Relaxed structures: Tl2BiSbTe4

In Tl2BiSbTe4, one Tl atom in 8 was replaced by Zn or Cd. All runs used one cell of 32 atoms, in which the atoms and the lattice relaxed.

Tl2BiSbTe4 (P-1), relaxed in PBEsol:
{"group": "P-1", "cell": {"a": 4.456, "b": 7.723, "c": 8.127, "alpha": 80.97, "beta": 74.58, "gamma": 89.77}, "sites": [["Bi", "1e", 0.5, 0.5, 0], ["Sb", "1a", 0, 0, 0], ["Te", "2i", 0.1115, 0.3638, 0.7737], ["Te", "2i", 0.3907, 0.1232, 0.2224], ["Tl", "2i", 0.2462, 0.7485, 0.5069]]}

Zn substituting for Tl in Tl2BiSbTe4 (P-1), 1 in 8, relaxed in PBEsol:
32
Lattice="-7.7404 -6.6629 0.0416 -6.5577 2.3276 -7.6291 1.2913 -8.9082 -7.5563" pbc="T T T"
Te -7.191 -8.825 -14.252
Tl -9.421 -11.033 -13.244
Te -11.769 -8.789 -12.398
Te -4.007 -6.596 -12.413
Bi -5.896 -8.869 -11.382
Bi -5.907 -4.385 -11.326
Te -7.875 -6.629 -10.352
Te -7.85 -11.076 -10.311
Tl -10.148 -4.353 -9.562
Tl -10.153 -8.838 -9.498
Tl -2.38 -6.638 -9.488
Te -4.668 -8.858 -8.506
Te -12.439 -6.552 -8.509
Te -4.663 -4.398 -8.446
Sb -6.478 -11.112 -7.586
Sb -6.51 -6.563 -7.601
Sb -6.556 2.258 -7.641
Sb -6.538 -2.156 -7.519
Te -8.463 -4.371 -6.679
Te -8.534 -8.922 -6.593
Te -0.743 -6.633 -6.606
Tl -2.898 -8.902 -5.621
Tl -10.664 -6.596 -5.636
Zn -1.638 -4.451 -5.463
Te -5.199 -6.57 -4.858
Te -5.259 -2.198 -4.875
Bi -7.062 -8.786 -3.794
Bi -7.188 -4.42 -3.789
Te -1.396 -4.42 -2.858
Te -9.102 -6.641 -2.718
Tl -3.646 -2.198 -1.908
Te -5.924 -4.426 -0.924

Cd substituting for Tl in Tl2BiSbTe4 (P-1), 1 in 8, relaxed in PBEsol:
32
Lattice="-7.6557 -6.657 0.0683 -6.3884 2.2388 -7.5825 1.3164 -8.9135 -7.6633" pbc="T T T"
Sb -5.098 -6.666 -15.22
Te -6.94 -8.93 -14.304
Tl -9.164 -11.119 -13.284
Te -3.801 -6.648 -12.46
Te -11.444 -8.868 -12.375
Bi -5.69 -8.911 -11.435
Bi -5.719 -4.402 -11.386
Te -7.634 -11.122 -10.358
Te -7.616 -6.682 -10.367
Tl -9.934 -8.859 -9.46
Tl -2.248 -6.695 -9.539
Tl -9.923 -4.438 -9.492
Te -4.481 -8.9 -8.534
Te -12.187 -6.622 -8.464
Te -4.408 -4.463 -8.359
Sb -6.367 -11.113 -7.584
Sb -6.382 -6.695 -7.567
Sb -6.368 -2.257 -7.597
Te -0.635 -6.626 -6.655
Te -8.259 -4.445 -6.659
Te -8.328 -8.976 -6.594
Tl -2.78 -8.914 -5.692
Cd -2.788 -4.463 -5.73
Tl -10.475 -6.641 -5.63
Te -4.995 -6.572 -4.853
Te -5.054 -2.261 -4.864
Bi -6.97 -8.853 -3.781
Bi -7.012 -4.443 -3.751
Te -1.358 -4.429 -3.015
Te -8.941 -6.658 -2.714
Tl -3.562 -2.218 -1.898
Te -5.79 -4.428 -0.879
